Relaxed structures: Se

Biaxial strain was applied to pure Se in the (0001) plane. Positive strain is tensile. The atoms and the rest of the lattice relaxed, so that the only stress is the imposed one.

Se (P3121), +4.5% biaxial strain in the (0001) plane, relaxed in PBE+D3(BJ) (VASP):
{"group": "P3_121", "cell": {"a": 4.244, "c": 5.022}, "sites": [["Se", "3a", 0, 0.2383, "2/3"]]}

Se (P3121), +4.5% biaxial strain in the (0001) plane, other dimensions held, relaxed in PBE+D3(BJ) (VASP):
{"group": "P3_121", "cell": {"a": 4.244, "c": 5.134}, "sites": [["Se", "3a", 0, 0.2344, "2/3"]]}
